Computed properties of PbSnSTe (Pmmn)

The starting structure is that of PbTe (Fm-3m), with 1/2 of the Pb replaced by Sn and 1/2 of the Te replaced by S in one ordered arrangement.

Method
The geometry is from PBE (VASP, 450 eV cutoff) under symmetry constraints. Values from the machine-learned potential PET-OMat-S follow a separate relaxation.

Computing times, on virtual CPUs of a shared server
Method | k-points | One run
PBE (VASP) | 6×4×3 | 2.6 min on 1 CPU
r2SCAN (VASP) | 6×4×3 | 3.5 min on 2 CPUs
PET-OMat-S | n/a | under 1 s on 1 CPU
One run is the wall time to compute the 8-atom cell from scratch, at fixed geometry with those k-points, plus any analysis of its bands, orbitals and charges, which differs between methods.

The formation energy's elemental references include the S8 molecule.

Structure
{"space_group": "Pmmn (No. 59, origin choice 1)", "abc_angstrom": [4.361, 6.247, 8.773], "angles": [90, 90, 90], "sites": [["S", "2a", 0, 0, 0.1306], ["Sn", "2b", 0.5, 0, 0.3472], ["Te", "2a", 0, 0, 0.6186], ["Pb", "2b", 0, 0.5, 0.1131]]}

Sn has 2 S at 2.89 and 4 Te at 3.14 to 3.23 Å.

Stability
The polar vibrations of monochalcogenides of Ge, Sn or Pb are sensitive to the pseudopotential, the basis and, with a narrow gap or none, the k-mesh. Under one functional, two programs can differ on them by tens of cm⁻¹, and even on whether the cell is stable, so a difference between methods needn't come from the functional. At 0 K, PBE finds it unstable, with imaginary vibration at the zone centre (down to 56i cm⁻¹).

Properties
Method | Formation energy (eV/atom) | Volume per atom (Å³) | Highest TO phonon at Γ (cm⁻¹)
PBE | −0.382 | 29.87 | 161
PET-OMat-S | −0.397 | 30.01 | 163

It has no band gap in PBE.